Relaxed structures: CoSi2

In CoSi2, every Si atom was replaced by Ti or W. Each began in the structure of CoSi2, and the atoms and the lattice relaxed within its symmetry.

CoW2 (Fm-3m), unstable to distortion according to a learned potential, relaxed in PBEsol (our DFT code):
{"group": "Fm-3m", "cell": {"a": 5.702}, "sites": [["Co", "4a", 0, 0, 0], ["W", "8c", 0.25, 0.25, 0.25]]}

CoW2 (Fm-3m), unstable to distortion according to a learned potential, relaxed in PBE (VASP):
{"group": "Fm-3m", "cell": {"a": 5.762}, "sites": [["Co", "4a", 0, 0, 0], ["W", "8c", 0.25, 0.25, 0.25]]}
